Relaxed structures: WSi2

A uniaxial stress strained WSi2 along [1-100]. Positive strain is tensile. The atoms and the rest of the lattice relaxed, so that the only stress is the imposed one.

WSi2 (P6222), -1% uniaxial strain along [1-100], relaxed in r2SCAN (our DFT code):
{"group": "C222", "cell": {"a": 4.583, "b": 7.853, "c": 6.629}, "sites": [["Si", "4h", 0, 0.1638, 0.5], ["Si", "8l", 0.2453, 0.0818, 0.1667], ["W", "2c", 0, 0.5, 0.5], ["W", "4k", 0.25, 0.25, 0.8333]]}

WSi2 (P6222), -1% uniaxial strain along [1-100], relaxed in PBEsol (our DFT code):
{"group": "C222", "cell": {"a": 4.58, "b": 7.847, "c": 6.624}, "sites": [["Si", "4h", 0, 0.164, 0.5], ["Si", "8l", 0.2457, 0.0819, 0.1667], ["W", "2c", 0, 0.5, 0.5], ["W", "4k", 0.25, 0.25, 0.8333]]}

WSi2 (P6222), -1% uniaxial strain along [1-100], relaxed in r2SCAN+rVV10+SOC (our DFT code):
{"group": "C222", "cell": {"a": 4.574, "b": 7.837, "c": 6.621}, "sites": [["Si", "4h", 0, 0.1638, 0.5], ["Si", "8l", 0.2453, 0.0818, 0.1667], ["W", "2c", 0, 0.5, 0.5], ["W", "4k", 0.25, 0.25, 0.8333]]}

WSi2 (P6222), -0.5% uniaxial strain along [1-100], relaxed in r2SCAN (our DFT code):
{"group": "C222", "cell": {"a": 4.581, "b": 7.893, "c": 6.619}, "sites": [["Si", "4h", 0, 0.1637, 0.5], ["Si", "8l", 0.2453, 0.0818, 0.1667], ["W", "2c", 0, 0.5, 0.5], ["W", "4k", 0.25, 0.25, 0.8333]]}

WSi2 (P6222), -0.5% uniaxial strain along [1-100], relaxed in PBEsol (our DFT code):
{"group": "C222", "cell": {"a": 4.578, "b": 7.887, "c": 6.613}, "sites": [["Si", "4h", 0, 0.1639, 0.5], ["Si", "8l", 0.2457, 0.0819, 0.1667], ["W", "2c", 0, 0.5, 0.5], ["W", "4k", 0.25, 0.25, 0.8333]]}

WSi2 (P6222), -0.5% uniaxial strain along [1-100], relaxed in r2SCAN+rVV10+SOC (our DFT code):
{"group": "C222", "cell": {"a": 4.572, "b": 7.876, "c": 6.61}, "sites": [["Si", "4h", 0, 0.1637, 0.5], ["Si", "8l", 0.2454, 0.0818, 0.1667], ["W", "2c", 0, 0.5, 0.5], ["W", "4k", 0.25, 0.25, 0.8333]]}

WSi2 (P6222), +0.5% uniaxial strain along [1-100], relaxed in r2SCAN (our DFT code):
{"group": "C222", "cell": {"a": 4.578, "b": 7.972, "c": 6.598}, "sites": [["Si", "4h", 0, 0.1634, 0.5], ["Si", "8l", 0.2454, 0.0818, 0.1667], ["W", "2c", 0, 0.5, 0.5], ["W", "4k", 0.25, 0.25, 0.8333]]}

WSi2 (P6222), +0.5% uniaxial strain along [1-100], relaxed in PBEsol (our DFT code):
{"group": "C222", "cell": {"a": 4.574, "b": 7.966, "c": 6.593}, "sites": [["Si", "4h", 0, 0.1637, 0.5], ["Si", "8l", 0.2457, 0.0819, 0.1667], ["W", "2c", 0, 0.5, 0.5], ["W", "4k", 0.25, 0.25, 0.8333]]}

WSi2 (P6222), +0.5% uniaxial strain along [1-100], relaxed in r2SCAN+rVV10+SOC (our DFT code):
{"group": "C222", "cell": {"a": 4.569, "b": 7.956, "c": 6.59}, "sites": [["Si", "4h", 0, 0.1635, 0.5], ["Si", "8l", 0.2454, 0.0818, 0.1667], ["W", "2c", 0, 0.5, 0.5], ["W", "4k", 0.25, 0.25, 0.8333]]}

WSi2 (P6222), +1% uniaxial strain along [1-100], relaxed in r2SCAN (our DFT code):
{"group": "C222", "cell": {"a": 4.576, "b": 8.012, "c": 6.588}, "sites": [["Si", "4h", 0, 0.1633, 0.5], ["Si", "8l", 0.2454, 0.0818, 0.1667], ["W", "2c", 0, 0.5, 0.5], ["W", "4k", 0.25, 0.25, 0.8333]]}

WSi2 (P6222), +1% uniaxial strain along [1-100], relaxed in PBEsol (our DFT code):
{"group": "C222", "cell": {"a": 4.572, "b": 8.005, "c": 6.583}, "sites": [["Si", "4h", 0, 0.1636, 0.5], ["Si", "8l", 0.2458, 0.082, 0.1667], ["W", "2c", 0, 0.5, 0.5], ["W", "4k", 0.25, 0.25, 0.8333]]}

WSi2 (P6222), +1% uniaxial strain along [1-100], relaxed in LDA (GPAW):
{"group": "C222", "cell": {"a": 4.551, "b": 7.968, "c": 6.547}, "sites": [["Si", "4h", 0, 0.1637, 0.5], ["Si", "8l", 0.2459, 0.082, "1/6"], ["W", "2c", 0, 0.5, 0.5], ["W", "4k", 0.25, 0.25, 0.8333]]}

WSi2 (P6222), +1% uniaxial strain along [1-100], relaxed in r2SCAN+rVV10+SOC (our DFT code):
{"group": "C222", "cell": {"a": 4.567, "b": 7.995, "c": 6.58}, "sites": [["Si", "4h", 0, 0.1633, 0.5], ["Si", "8l", 0.2454, 0.0818, 0.1666], ["W", "2c", 0, 0.5, 0.5], ["W", "4k", 0.25, 0.25, 0.8333]]}

WSi2 (P6222), +1% uniaxial strain along [1-100], other dimensions held, relaxed in r2SCAN (our DFT code):
{"group": "C222", "cell": {"a": 4.58, "b": 8.012, "c": 6.609}, "sites": [["Si", "4h", 0, 0.1634, 0.5], ["Si", "8l", 0.2455, 0.0818, 0.1667], ["W", "2c", 0, 0.5, 0.5], ["W", "4k", 0.25, 0.25, 0.8333]]}

WSi2 (P6222), +1% uniaxial strain along [1-100], other dimensions held, relaxed in PBEsol (our DFT code):
{"group": "C222", "cell": {"a": 4.576, "b": 8.005, "c": 6.603}, "sites": [["Si", "4h", 0, 0.1636, 0.5], ["Si", "8l", 0.2458, 0.082, 0.1667], ["W", "2c", 0, 0.5, 0.5], ["W", "4k", 0.25, 0.25, 0.8333]]}

WSi2 (P6222), +1% uniaxial strain along [1-100], other dimensions held, relaxed in r2SCAN+rVV10+SOC (our DFT code):
{"group": "C222", "cell": {"a": 4.57, "b": 7.995, "c": 6.6}, "sites": [["Si", "4h", 0, 0.1634, 0.5], ["Si", "8l", 0.2455, 0.0818, 0.1667], ["W", "2c", 0, 0.5, 0.5], ["W", "4k", 0.25, 0.25, 0.8333]]}
